Relaxed structures: Mg3Zn5S8

In Mg3Zn5S8, every Mg atom was replaced by Be, Cd or Hg. Each began in the structure of Mg3Zn5S8, and the atoms and the lattice relaxed within its symmetry.

Mg3Zn5S8 (P3m1), relaxed in r2SCAN:
{"group": "P3m1", "cell": {"a": 3.878, "c": 25.417}, "sites": [["Mg", "1b", "1/3", "2/3", 0.7464], ["Mg", "1c", "2/3", "1/3", 0.2514], ["Mg", "1c", "2/3", "1/3", 0.8776], ["S", "1a", 0, 0, 0.0957], ["S", "1a", 0, 0, 0.5907], ["S", "1b", "1/3", "2/3", 0.2168], ["S", "1b", "1/3", "2/3", 0.4696], ["S", "1b", "1/3", "2/3", 0.8427], ["S", "1c", "2/3", "1/3", 0.348], ["S", "1c", "2/3", "1/3", 0.7119], ["S", "1c", "2/3", "1/3", 0.9741], ["Zn", "1a", 0, 0, 0.0039], ["Zn", "1a", 0, 0, 0.4988], ["Zn", "1b", "1/3", "2/3", 0.125], ["Zn", "1b", "1/3", "2/3", 0.3778], ["Zn", "1c", "2/3", "1/3", 0.62]]}

Mg3Zn5S8 (P3m1), relaxed in PBEsol:
{"group": "P3m1", "cell": {"a": 3.858, "c": 25.335}, "sites": [["Mg", "1b", "1/3", "2/3", 0.7462], ["Mg", "1c", "2/3", "1/3", 0.2518], ["Mg", "1c", "2/3", "1/3", 0.8781], ["S", "1a", 0, 0, 0.0959], ["S", "1a", 0, 0, 0.5902], ["S", "1b", "1/3", "2/3", 0.2165], ["S", "1b", "1/3", "2/3", 0.4696], ["S", "1b", "1/3", "2/3", 0.8425], ["S", "1c", "2/3", "1/3", 0.3486], ["S", "1c", "2/3", "1/3", 0.7109], ["S", "1c", "2/3", "1/3", 0.9748], ["Zn", "1a", 0, 0, 0.0044], ["Zn", "1a", 0, 0, 0.4986], ["Zn", "1b", "1/3", "2/3", 0.1249], ["Zn", "1b", "1/3", "2/3", 0.3781], ["Zn", "1c", "2/3", "1/3", 0.6193]]}

Be3Zn5S8 (P3m1), relaxed in PBEsol:
{"group": "P3m1", "cell": {"a": 3.65, "c": 24.04}, "sites": [["Be", "1b", "1/3", "2/3", 0.7577], ["Be", "1c", "2/3", "1/3", 0.2479], ["Be", "1c", "2/3", "1/3", 0.8712], ["S", "1a", 0, 0, 0.0892], ["S", "1a", 0, 0, 0.5986], ["S", "1b", "1/3", "2/3", 0.2217], ["S", "1b", "1/3", "2/3", 0.4668], ["S", "1b", "1/3", "2/3", 0.8451], ["S", "1c", "2/3", "1/3", 0.335], ["S", "1c", "2/3", "1/3", 0.7311], ["S", "1c", "2/3", "1/3", 0.9576], ["Zn", "1a", 0, 0, 0.503], ["Zn", "1a", 0, 0, 0.9937], ["Zn", "1b", "1/3", "2/3", 0.1256], ["Zn", "1b", "1/3", "2/3", 0.3713], ["Zn", "1c", "2/3", "1/3", 0.635]]}

Cd3Zn5S8 (P3m1), relaxed in r2SCAN:
{"group": "P3m1", "cell": {"a": 3.922, "c": 25.984}, "sites": [["Cd", "1b", "1/3", "2/3", 0.7445], ["Cd", "1c", "2/3", "1/3", 0.2544], ["Cd", "1c", "2/3", "1/3", 0.8818], ["S", "1a", 0, 0, 0.0971], ["S", "1a", 0, 0, 0.5873], ["S", "1b", "1/3", "2/3", 0.2142], ["S", "1b", "1/3", "2/3", 0.4695], ["S", "1b", "1/3", "2/3", 0.8414], ["S", "1c", "2/3", "1/3", 0.3517], ["S", "1c", "2/3", "1/3", 0.7045], ["S", "1c", "2/3", "1/3", 0.9791], ["Zn", "1a", 0, 0, 0.0074], ["Zn", "1a", 0, 0, 0.4976], ["Zn", "1b", "1/3", "2/3", 0.1249], ["Zn", "1b", "1/3", "2/3", 0.3799], ["Zn", "1c", "2/3", "1/3", 0.6151]]}

Hg3Zn5S8 (P3m1), relaxed in r2SCAN:
{"group": "P3m1", "cell": {"a": 3.925, "c": 26.147}, "sites": [["Hg", "1b", "1/3", "2/3", 0.745], ["Hg", "1c", "2/3", "1/3", 0.2561], ["Hg", "1c", "2/3", "1/3", 0.8839], ["S", "1a", 0, 0, 0.097], ["S", "1a", 0, 0, 0.5861], ["S", "1b", "1/3", "2/3", 0.2133], ["S", "1b", "1/3", "2/3", 0.4691], ["S", "1b", "1/3", "2/3", 0.8408], ["S", "1c", "2/3", "1/3", 0.3524], ["S", "1c", "2/3", "1/3", 0.7024], ["S", "1c", "2/3", "1/3", 0.9802], ["Zn", "1a", 0, 0, 0.008], ["Zn", "1a", 0, 0, 0.4972], ["Zn", "1b", "1/3", "2/3", 0.1248], ["Zn", "1b", "1/3", "2/3", 0.3801], ["Zn", "1c", "2/3", "1/3", 0.6139]]}

Hg3Zn5S8 (P3m1), relaxed in PBEsol:
{"group": "P3m1", "cell": {"a": 3.902, "c": 25.915}, "sites": [["Hg", "1b", "1/3", "2/3", 0.7451], ["Hg", "1c", "2/3", "1/3", 0.2558], ["Hg", "1c", "2/3", "1/3", 0.8836], ["S", "1a", 0, 0, 0.0971], ["S", "1a", 0, 0, 0.5865], ["S", "1b", "1/3", "2/3", 0.2136], ["S", "1b", "1/3", "2/3", 0.4692], ["S", "1b", "1/3", "2/3", 0.8409], ["S", "1c", "2/3", "1/3", 0.3522], ["S", "1c", "2/3", "1/3", 0.7029], ["S", "1c", "2/3", "1/3", 0.98], ["Zn", "1a", 0, 0, 0.0076], ["Zn", "1a", 0, 0, 0.4972], ["Zn", "1b", "1/3", "2/3", 0.1247], ["Zn", "1b", "1/3", "2/3", 0.3798], ["Zn", "1c", "2/3", "1/3", 0.6141]]}

Cd3Zn5S8 (P3m1), held on the lattice of Mg3Zn5S8, relaxed in r2SCAN:
{"group": "P3m1", "cell": {"a": 3.878, "c": 25.418}, "sites": [["Cd", "1b", "1/3", "2/3", 0.7443], ["Cd", "1c", "2/3", "1/3", 0.2545], ["Cd", "1c", "2/3", "1/3", 0.8821], ["S", "1a", 0, 0, 0.0975], ["S", "1a", 0, 0, 0.5874], ["S", "1b", "1/3", "2/3", 0.2143], ["S", "1b", "1/3", "2/3", 0.4699], ["S", "1b", "1/3", "2/3", 0.8416], ["S", "1c", "2/3", "1/3", 0.3523], ["S", "1c", "2/3", "1/3", 0.7043], ["S", "1c", "2/3", "1/3", 0.9798], ["Zn", "1a", 0, 0, 0.0071], ["Zn", "1a", 0, 0, 0.4971], ["Zn", "1b", "1/3", "2/3", 0.1244], ["Zn", "1b", "1/3", "2/3", 0.3795], ["Zn", "1c", "2/3", "1/3", 0.6144]]}

Cd3Zn5S8 (P3m1), held on the lattice of Mg3Zn5S8, relaxed in PBEsol:
{"group": "P3m1", "cell": {"a": 3.858, "c": 25.335}, "sites": [["Cd", "1b", "1/3", "2/3", 0.7446], ["Cd", "1c", "2/3", "1/3", 0.2545], ["Cd", "1c", "2/3", "1/3", 0.882], ["S", "1a", 0, 0, 0.0973], ["S", "1a", 0, 0, 0.5876], ["S", "1b", "1/3", "2/3", 0.2144], ["S", "1b", "1/3", "2/3", 0.4698], ["S", "1b", "1/3", "2/3", 0.8416], ["S", "1c", "2/3", "1/3", 0.352], ["S", "1c", "2/3", "1/3", 0.7047], ["S", "1c", "2/3", "1/3", 0.9795], ["Zn", "1a", 0, 0, 0.0069], ["Zn", "1a", 0, 0, 0.4971], ["Zn", "1b", "1/3", "2/3", 0.1244], ["Zn", "1b", "1/3", "2/3", 0.3794], ["Zn", "1c", "2/3", "1/3", 0.6147]]}
